Crystal record: Rb2PdOSe (Imm2)

Rb2PdOSe was modelled from Rb2PdSSe (Imm2) by replacing S by O.

How was it computed?
Structure relaxed by r2SCAN in our DFT code. Also run on that structure: the hybrid HSE06 (our DFT code) and TASK (GPAW). Relaxed separately: PBEsol (our DFT code).

Computing times, on virtual CPUs of a shared AMD EPYC server
Method | k-points | One run
r2SCAN (our DFT code) | 7×7×7 | 86 s on 1 CPU
PBEsol (our DFT code) | 7×7×7 | 43 s on 1 CPU
r2SCAN+D3(BJ)-ATM (our DFT code) | 7×7×7 | 42 s on 1 CPU
TASK (GPAW) | 7×7×7 | not given
HSE06 (our DFT code) | 4×4×4 | 67 s on 1 CPU
One run is the wall time to compute the 5-atom cell from scratch, at fixed geometry with those k-points, plus any analysis of its bands, orbitals and charges, which differs between methods.

TASK is a meta-GGA for band gaps, whose exchange depends strongly on the kinetic energy density, with LDA correlation.

Where are the atoms?
The crystal is orthorhombic (Imm2). Its primitive cell in POSCAR format:
Rb2PdOSe
1.0
-1.7125 4.9538 3.5438
1.7125 -4.9538 3.5438
1.7125 4.9538 -3.5438
O Se Rb Pd
1 1 2 1
Direct
0.7489 0.2489 0.5
0.3191 0.8191 0.5
0.7844 0.9589 0.8255
0.1334 0.9589 0.1745
0.5588 0.5588 0

Pd has 2 O at 2.18 and 2 Se at 2.41 Å.

What does the calculation predict?
Property | Method and value
Band gap (eV) | r2SCAN gives 1.19, HSE06 gives 2.24, PBEsol gives 0.90, TASK gives 1.40
Formation energy (eV/atom) | r2SCAN gives −1.009, PBEsol gives −0.882
Volume per atom (Å³) | r2SCAN gives 24.05, PBEsol gives 23.36
Mean static permittivity | r2SCAN gives 9.0, PBEsol gives 9.9
Bulk modulus (GPa) | PBEsol gives 35
Harmonic-mean electron mass (m_e) | r2SCAN gives 0.971, PBEsol gives 0.889, TASK gives 1.153
Harmonic-mean hole mass (m_e) | r2SCAN gives 1.45, PBEsol gives 1.34, TASK gives 1.59
Mean electronic permittivity | r2SCAN gives 4.96, PBEsol gives 5.54
Shear modulus (GPa) | PBEsol gives 12
Debye temperature from elasticity (K) | PBEsol gives 178

In r2SCAN the gap is indirect; the valence edge is mainly Pd d, Se p and O p; the conduction edge is mainly Pd d and Se p.

What is known of its stability?
At 0 K, r2SCAN finds no imaginary vibration at the zone centre.